Relaxed structures: CsYO2

Hydrostatic pressure was applied to CsYO2. The atoms and the lattice relaxed at each pressure.

CsYO2 (P63/mmc), at 1.5 GPa, relaxed in PBEsol (GPAW):
{"group": "P6_3/mmc", "cell": {"a": 3.484, "c": 13.398}, "sites": [["Cs", "2c", "1/3", "2/3", 0.25], ["O", "4f", "1/3", "2/3", 0.5832], ["Y", "2a", 0, 0, 0]]}

CsYO2 (P63/mmc), at 3 GPa, relaxed in PBEsol (GPAW):
{"group": "P6_3/mmc", "cell": {"a": 3.469, "c": 13.312}, "sites": [["Cs", "2c", "1/3", "2/3", 0.25], ["O", "4f", "1/3", "2/3", 0.5837], ["Y", "2a", 0, 0, 0]]}

CsYO2 (P63/mmc), at 4.5 GPa, relaxed in PBEsol (GPAW):
{"group": "P6_3/mmc", "cell": {"a": 3.454, "c": 13.232}, "sites": [["Cs", "2c", "1/3", "2/3", 0.25], ["O", "4f", "1/3", "2/3", 0.5841], ["Y", "2a", 0, 0, 0]]}

CsYO2 (P63/mmc), at 6 GPa, relaxed in PBEsol (GPAW):
{"group": "P6_3/mmc", "cell": {"a": 3.441, "c": 13.159}, "sites": [["Cs", "2c", "1/3", "2/3", 0.25], ["O", "4f", "1/3", "2/3", 0.5845], ["Y", "2a", 0, 0, 0]]}
